Relaxed structures: PtNi3Ga4

In PtNi3Ga4, every Ga atom was replaced by Al, In or Pb. Each began in the structure of PtNi3Ga4, and the atoms and the lattice relaxed within its symmetry.

PtNi3Al4 (R3), held on the lattice of PtNi3Ga4, relaxed in PBE (VASP):
{"group": "R3", "cell": {"a": 6.723, "c": 8.275}, "sites": [["Al", "3a", 0, 0, 0.6633], ["Al", "9b", 0.0344, 0.2653, 0.1111], ["Ni", "9b", 0.1001, 0.6949, 0.549], ["Pt", "3a", 0, 0, 0.3564]]}
